Relaxed structures: WN

Biaxial strain was applied to WN in the (0001) plane. Positive strain is tensile. The atoms and the rest of the lattice relaxed, so that the only stress is the imposed one.

WN (P63mc), +1% biaxial strain in the (0001) plane, relaxed in r2SCAN (VASP):
{"group": "P6_3mc", "cell": {"a": 2.932, "c": 6.397}, "sites": [["N", "2b", "1/3", "2/3", 0.4683], ["W", "2b", "1/3", "2/3", 0.1567]]}

WN (P63mc), +1% biaxial strain in the (0001) plane, relaxed in PBEsol (VASP):
{"group": "P6_3mc", "cell": {"a": 2.918, "c": 6.37}, "sites": [["N", "2b", "1/3", "2/3", 0.4684], ["W", "2b", "1/3", "2/3", 0.1566]]}

WN (P63mc), +2% biaxial strain in the (0001) plane, relaxed in r2SCAN (VASP):
{"group": "P6_3mc", "cell": {"a": 2.961, "c": 6.351}, "sites": [["N", "2b", "1/3", "2/3", 0.469], ["W", "2b", "1/3", "2/3", 0.156]]}

WN (P63mc), +2% biaxial strain in the (0001) plane, relaxed in PBEsol (VASP):
{"group": "P6_3mc", "cell": {"a": 2.947, "c": 6.324}, "sites": [["N", "2b", "1/3", "2/3", 0.4692], ["W", "2b", "1/3", "2/3", 0.1558]]}

WN (P63mc), +3% biaxial strain in the (0001) plane, relaxed in r2SCAN (VASP):
{"group": "P6_3mc", "cell": {"a": 2.99, "c": 6.304}, "sites": [["N", "2b", "1/3", "2/3", 0.4697], ["W", "2b", "1/3", "2/3", 0.1553]]}

WN (P63mc), +3% biaxial strain in the (0001) plane, other dimensions held, relaxed in r2SCAN (VASP):
{"group": "P6_3mc", "cell": {"a": 2.99, "c": 6.443}, "sites": [["N", "2b", "1/3", "2/3", 0.4692], ["W", "2b", "1/3", "2/3", 0.1558]]}

WN (P63mc), +3% biaxial strain in the (0001) plane, other dimensions held, relaxed in PBEsol (VASP):
{"group": "P6_3mc", "cell": {"a": 2.976, "c": 6.415}, "sites": [["N", "2b", "1/3", "2/3", 0.4694], ["W", "2b", "1/3", "2/3", 0.1556]]}
